Relaxed structures: RuRhAl2

Films of RuRhAl2 with (110) faces were cut to different thicknesses. Each has the bulk's composition, and bare surfaces. The in-plane lattice was held at the bulk's, and all atoms relaxed.

The (110) surface of RuRhAl2 (Fm-3m), 4.2 Å film, relaxed in r2SCAN:
8
Lattice="4.2085 0 0 0 5.9516 0 0 0 15.1" pbc="T T F"
Rh 2.104 0 6.504
Al 0 1.505 6.535
Ru 2.104 2.976 6.538
Al 0 4.447 6.535
Ru 0 0 8.562
Al 2.104 1.471 8.565
Rh 0 2.976 8.596
Al 2.104 4.48 8.565

The (110) surface of RuRhAl2 (Fm-3m), 4.2 Å film, relaxed in PBEsol:
8
Lattice="4.2002 0 0 0 5.94 0 0 0 15.1" pbc="T T F"
Rh 2.1 0 6.525
Al 0 1.5 6.496
Al 0 4.44 6.496
Ru 2.1 2.97 6.558
Ru 0 0 8.542
Al 2.1 1.47 8.604
Rh 0 2.97 8.575
Al 2.1 4.47 8.604

The (110) surface of RuRhAl2 (Fm-3m), 6.3 Å film, relaxed in r2SCAN:
12
Lattice="4.2085 0 0 0 5.9516 0 0 0 17.2" pbc="T T F"
Al 0 1.492 6.508
Ru 2.104 2.976 6.538
Al 0 4.459 6.508
Rh 2.104 0 6.552
Ru 0 0 8.6
Al 2.104 1.5 8.6
Rh 0 2.976 8.6
Al 2.104 4.451 8.6
Rh 2.104 0 10.648
Al 0 1.492 10.692
Ru 2.104 2.976 10.662
Al 0 4.459 10.692

The (110) surface of RuRhAl2 (Fm-3m), 6.3 Å film, relaxed in PBEsol:
12
Lattice="4.2002 0 0 0 5.94 0 0 0 17.2" pbc="T T F"
Al 0 1.487 6.498
Ru 2.1 2.97 6.544
Al 0 4.453 6.498
Rh 2.1 0 6.564
Ru 0 0 8.6
Al 2.1 1.498 8.6
Rh 0 2.97 8.6
Al 2.1 4.442 8.6
Rh 2.1 0 10.636
Al 0 1.487 10.702
Ru 2.1 2.97 10.656
Al 0 4.453 10.702

The (110) surface of RuRhAl2 (Fm-3m), 8.4 Å film, relaxed in r2SCAN:
16
Lattice="4.2085 0 0 0 5.9516 0 0 0 19.3" pbc="T T F"
Rh 2.104 0 6.534
Al 0 1.502 6.519
Ru 2.104 2.976 6.523
Al 0 4.45 6.519
Ru 0 0 8.613
Al 2.104 1.499 8.576
Rh 0 2.976 8.641
Al 2.104 4.453 8.576
Rh 2.104 0 10.659
Al 0 1.477 10.724
Ru 2.104 2.976 10.687
Al 0 4.474 10.724
Ru 0 0 12.777
Al 2.104 1.474 12.781
Rh 0 2.976 12.766
Al 2.104 4.478 12.781

The (110) surface of RuRhAl2 (Fm-3m), 8.4 Å film, relaxed in PBEsol:
16
Lattice="4.2002 0 0 0 5.94 0 0 0 19.3" pbc="T T F"
Al 0 1.499 6.507
Ru 2.1 2.97 6.536
Al 0 4.441 6.507
Rh 2.1 0 6.551
Ru 0 0 8.612
Al 2.1 1.496 8.586
Rh 0 2.97 8.641
Al 2.1 4.444 8.586
Rh 2.1 0 10.659
Al 0 1.474 10.714
Ru 2.1 2.97 10.688
Al 0 4.466 10.714
Rh 0 2.97 12.749
Ru 0 0 12.764
Al 2.1 1.471 12.793
Al 2.1 4.469 12.793

The (110) surface of RuRhAl2 (Fm-3m), 10.5 Å film, relaxed in r2SCAN:
20
Lattice="4.2085 0 0 0 5.9516 0 0 0 21.4" pbc="T T F"
Rh 2.104 0 6.532
Al 0 1.501 6.512
Ru 2.104 2.976 6.518
Al 0 4.451 6.512
Ru 0 0 8.608
Al 2.104 1.495 8.581
Rh 0 2.976 8.626
Al 2.104 4.457 8.581
Rh 2.104 0 10.7
Al 0 1.481 10.7
Ru 2.104 2.976 10.7
Al 0 4.471 10.7
Ru 0 0 12.792
Al 2.104 1.495 12.819
Rh 0 2.976 12.774
Al 2.104 4.457 12.819
Rh 2.104 0 14.868
Al 0 1.501 14.888
Ru 2.104 2.976 14.882
Al 0 4.451 14.888

The (110) surface of RuRhAl2 (Fm-3m), 10.5 Å film, relaxed in PBEsol:
20
Lattice="4.2002 0 0 0 5.94 0 0 0 21.4" pbc="T T F"
Al 0 1.498 6.502
Ru 2.1 2.97 6.533
Al 0 4.442 6.502
Rh 2.1 0 6.552
Ru 0 0 8.608
Al 2.1 1.492 8.592
Rh 0 2.97 8.631
Al 2.1 4.448 8.592
Rh 2.1 0 10.7
Al 0 1.477 10.7
Ru 2.1 2.97 10.7
Al 0 4.463 10.7
Ru 0 0 12.792
Al 2.1 1.492 12.808
Rh 0 2.97 12.769
Al 2.1 4.448 12.808
Rh 2.1 0 14.848
Al 0 1.498 14.898
Ru 2.1 2.97 14.867
Al 0 4.442 14.898
